Relaxed structures: Sn2WMoS8

A uniaxial stress strained Sn2WMoS8 along [100]. Positive strain is tensile. Indices refer to the conventional cell of the ordered crystal (Pmm2). The atoms and the rest of the lattice relaxed, so that the only stress is the imposed one.

Sn2WMoS8 (Pmm2), unstable to distortion according to a learned potential, relaxed in PBE+D3(BJ) (VASP):
{"group": "Pmm2", "cell": {"a": 3.369, "b": 10.647, "c": 6.54}, "sites": [["Mo", "1b", 0, 0.5, 0.7083], ["S", "2g", 0, 0.1434, 0.5667], ["S", "2g", 0, 0.3577, 0.4321], ["S", "2h", 0.5, 0.1418, 0.1571], ["S", "2h", 0.5, 0.3586, 0.8445], ["Sn", "1c", 0.5, 0, 0.8152], ["Sn", "1d", 0.5, 0.5, 0.1832], ["W", "1a", 0, 0, 0.2925]]}

Sn2WMoS8 (Pmm2), -3% uniaxial strain along [100], relaxed in PBE+D3(BJ) (VASP):
{"group": "Pmm2", "cell": {"a": 3.266, "b": 11.134, "c": 6.418}, "sites": [["Mo", "1b", 0, 0.5, 0.6925], ["S", "2g", 0, 0.1383, 0.5892], ["S", "2g", 0, 0.3629, 0.4092], ["S", "2h", 0.5, 0.1375, 0.1666], ["S", "2h", 0.5, 0.3628, 0.8356], ["Sn", "1c", 0.5, 0, 0.8176], ["Sn", "1d", 0.5, 0.5, 0.1798], ["W", "1a", 0, 0, 0.309]]}

Sn2WMoS8 (Pmm2), -1.5% uniaxial strain along [100], relaxed in PBE+D3(BJ) (VASP):
{"group": "Pmm2", "cell": {"a": 3.316, "b": 10.522, "c": 6.647}, "sites": [["Mo", "1b", 0, 0.5, 0.7091], ["S", "2g", 0, 0.1463, 0.5617], ["S", "2g", 0, 0.3546, 0.4374], ["S", "2h", 0.5, 0.1436, 0.1553], ["S", "2h", 0.5, 0.3569, 0.846], ["Sn", "1c", 0.5, 0, 0.8186], ["Sn", "1d", 0.5, 0.5, 0.1797], ["W", "1a", 0, 0, 0.2917]]}

Sn2WMoS8 (Pmm2), +1.5% uniaxial strain along [100], relaxed in PBE+D3(BJ) (VASP):
{"group": "Pmm2", "cell": {"a": 3.417, "b": 10.607, "c": 6.531}, "sites": [["Mo", "1b", 0, 0.5, 0.7093], ["S", "2g", 0, 0.1434, 0.5659], ["S", "2g", 0, 0.3576, 0.4328], ["S", "2h", 0.5, 0.1418, 0.158], ["S", "2h", 0.5, 0.3586, 0.8437], ["Sn", "1c", 0.5, 0, 0.8157], ["Sn", "1d", 0.5, 0.5, 0.1828], ["W", "1a", 0, 0, 0.2915]]}

Sn2WMoS8 (Pmm2), +3% uniaxial strain along [100], relaxed in PBE+D3(BJ) (VASP):
{"group": "Pmm2", "cell": {"a": 3.468, "b": 10.574, "c": 6.521}, "sites": [["Mo", "1b", 0, 0.5, 0.7101], ["S", "2g", 0, 0.1433, 0.565], ["S", "2g", 0, 0.3576, 0.4336], ["S", "2h", 0.5, 0.1416, 0.1594], ["S", "2h", 0.5, 0.3586, 0.8424], ["Sn", "1c", 0.5, 0, 0.8163], ["Sn", "1d", 0.5, 0.5, 0.1821], ["W", "1a", 0, 0, 0.2906]]}

Sn2WMoS8 (Pmm2), +3% uniaxial strain along [100], other dimensions held, relaxed in PBE+D3(BJ) (VASP) (doubtful: a control may not isolate what it is meant to, or may not be quite as described):
{"group": "Pmm2", "cell": {"a": 3.468, "b": 10.725, "c": 6.509}, "sites": [["Mo", "1b", 0, 0.5, 0.7095], ["S", "2g", 0, 0.1415, 0.5664], ["S", "2g", 0, 0.3595, 0.4322], ["S", "2h", 0.5, 0.1399, 0.1591], ["S", "2h", 0.5, 0.3604, 0.8428], ["Sn", "1c", 0.5, 0, 0.8143], ["Sn", "1d", 0.5, 0.5, 0.1841], ["W", "1a", 0, 0, 0.2912]]}
